Relaxed structures: CuCl

Films of CuCl with (110) faces were cut to different thicknesses. Each has the bulk's composition, and bare surfaces. The in-plane lattice was held at the bulk's, and all atoms relaxed.

The (110) surface of CuCl (F-43m), 5.8 Å film, relaxed in PBE (Quantum ESPRESSO) (doubtful: the cells may differ in a second way, such as a distortion that only some of them made, so their differences needn't come from the stated change):
6
Lattice="5.4193 0 0 0 3.832 0 0 0 16.8367" pbc="T T F"
Cl 1.332 0 6.245
Cu 2.273 1.916 7.147
Cu 0.806 0 8.418
Cl 4.176 1.916 8.418
Cu 2.273 1.916 9.689
Cl 1.332 0 10.592

The (110) surface of CuCl (F-43m), 9.6 Å film, relaxed in PBE (Quantum ESPRESSO) (doubtful: the cells may differ in a second way, such as a distortion that only some of them made, so their differences needn't come from the stated change):
10
Lattice="5.4193 0 0 0 3.832 0 0 0 20.6735" pbc="T T F"
Cl 1.431 0 6.286
Cu 2.179 1.916 7.287
Cu 0.338 0 8.247
Cl 4.161 1.916 8.444
Cl 1.365 0 10.337
Cu 2.74 1.916 10.337
Cl 4.161 1.916 12.23
Cu 0.338 0 12.427
Cu 2.179 1.916 13.387
Cl 1.431 0 14.387

The (110) surface of CuCl (F-43m), 13.4 Å film, relaxed in PBE (Quantum ESPRESSO) (doubtful: the cells may differ in a second way, such as a distortion that only some of them made, so their differences needn't come from the stated change):
14
Lattice="5.4193 0 0 0 3.832 0 0 0 24.5102" pbc="T T F"
Cl 1.435 0 6.2
Cu 2.287 1.916 7.213
Cu 0.812 0 8.329
Cl 4.252 1.916 8.375
Cu 2.496 1.916 9.815
Cl 1.261 0 10.508
Cu 4.982 0 12.255
Cl 3.801 1.916 12.255
Cl 1.261 0 14.003
Cu 2.496 1.916 14.695
Cl 4.252 1.916 16.135
Cu 0.812 0 16.181
Cu 2.287 1.916 17.297
Cl 1.435 0 18.311

The (110) surface of CuCl (F-43m), 17.3 Å film, relaxed in PBE (Quantum ESPRESSO) (doubtful: the cells may differ in a second way, such as a distortion that only some of them made, so their differences needn't come from the stated change):
18
Lattice="5.4193 0 0 0 3.832 0 0 0 28.3469" pbc="T T F"
Cl 1.339 0 5.581
Cu 2.268 1.916 6.501
Cu 0.805 0 7.749
Cl 4.182 1.916 7.753
Cu 2.302 1.916 9.05
Cl 1.321 0 9.92
Cl 4.025 1.916 12.008
Cu 4.99 0 12.895
Cl 1.463 0 14.173
Cu 3.491 1.916 14.173
Cu 4.99 0 15.452
Cl 4.025 1.916 16.339
Cl 1.321 0 18.427
Cu 2.302 1.916 19.297
Cu 0.805 0 20.598
Cl 4.182 1.916 20.594
Cu 2.268 1.916 21.846
Cl 1.339 0 22.766
